Relaxed structures: Ag3Cu3Sn2

Biaxial strain was applied to Ag3Cu3Sn2 in the (001) plane. Positive strain is tensile. Indices refer to the conventional cell of the ordered crystal (Pm). The atoms and the rest of the lattice relaxed, so that the only stress is the imposed one.

Ag3Cu3Sn2 (Pm), -3% biaxial strain in the (001) plane, relaxed in PBEsol (VASP):
{"group": "Pm", "cell": {"a": 4.919, "b": 4.383, "c": 5.875, "beta": 90.96}, "sites": [["Ag", "1a", 0.1688, 0, 0.2483], ["Ag", "1b", 0.8214, 0.5, 0.2501], ["Ag", "1b", 0.8543, 0.5, 0.7487], ["Cu", "1a", 0.1653, 0, 0.7533], ["Cu", "1a", 0.6821, 0, 0.5065], ["Cu", "1b", 0.3173, 0.5, 0.994], ["Sn", "1a", 0.6494, 0, 0.9841], ["Sn", "1b", 0.3415, 0.5, 0.5151]]}

Ag3Cu3Sn2 (Pm), -1.5% biaxial strain in the (001) plane, relaxed in PBEsol (VASP):
{"group": "Pm", "cell": {"a": 4.995, "b": 4.451, "c": 5.713, "beta": 91.34}, "sites": [["Ag", "1a", 0.1636, 0, 0.2493], ["Ag", "1b", 0.8253, 0.5, 0.2492], ["Ag", "1b", 0.8582, 0.5, 0.7498], ["Cu", "1a", 0.1621, 0, 0.7506], ["Cu", "1a", 0.6819, 0, 0.5029], ["Cu", "1b", 0.3185, 0.5, 0.9995], ["Sn", "1a", 0.6446, 0, 0.9846], ["Sn", "1b", 0.3457, 0.5, 0.5142]]}

Ag3Cu3Sn2 (Pm), +1.5% biaxial strain in the (001) plane, relaxed in PBEsol (VASP):
{"group": "Pm", "cell": {"a": 5.147, "b": 4.586, "c": 5.544, "beta": 91.78}, "sites": [["Ag", "1a", 0.1569, 0, 0.2498], ["Ag", "1b", 0.8278, 0.5, 0.2478], ["Ag", "1b", 0.8634, 0.5, 0.7499], ["Cu", "1a", 0.158, 0, 0.7488], ["Cu", "1a", 0.6901, 0, 0.4994], ["Cu", "1b", 0.3161, 0.5, 0.0056], ["Sn", "1a", 0.636, 0, 0.9853], ["Sn", "1b", 0.3517, 0.5, 0.5134]]}

Ag3Cu3Sn2 (Pm), +3% biaxial strain in the (001) plane, relaxed in PBEsol (VASP):
{"group": "Pm", "cell": {"a": 5.223, "b": 4.654, "c": 5.485, "beta": 92.12}, "sites": [["Ag", "1a", 0.1542, 0, 0.2491], ["Ag", "1b", 0.8276, 0.5, 0.2471], ["Ag", "1b", 0.8661, 0.5, 0.7496], ["Cu", "1a", 0.156, 0, 0.748], ["Cu", "1a", 0.697, 0, 0.4989], ["Cu", "1b", 0.313, 0.5, 0.0082], ["Sn", "1a", 0.6317, 0, 0.9854], ["Sn", "1b", 0.3543, 0.5, 0.5137]]}

Ag3Cu3Sn2 (Pm), +3% biaxial strain in the (001) plane, other dimensions held, relaxed in PBEsol (VASP):
{"group": "Pm", "cell": {"a": 5.223, "b": 4.654, "c": 5.616, "beta": 91.61}, "sites": [["Ag", "1a", 0.1552, 0, 0.2498], ["Ag", "1b", 0.8272, 0.5, 0.2466], ["Ag", "1b", 0.8642, 0.5, 0.7488], ["Cu", "1a", 0.1579, 0, 0.7487], ["Cu", "1a", 0.6981, 0, 0.5014], ["Cu", "1b", 0.3111, 0.5, 0.0061], ["Sn", "1a", 0.6337, 0, 0.9855], ["Sn", "1b", 0.3526, 0.5, 0.5132]]}
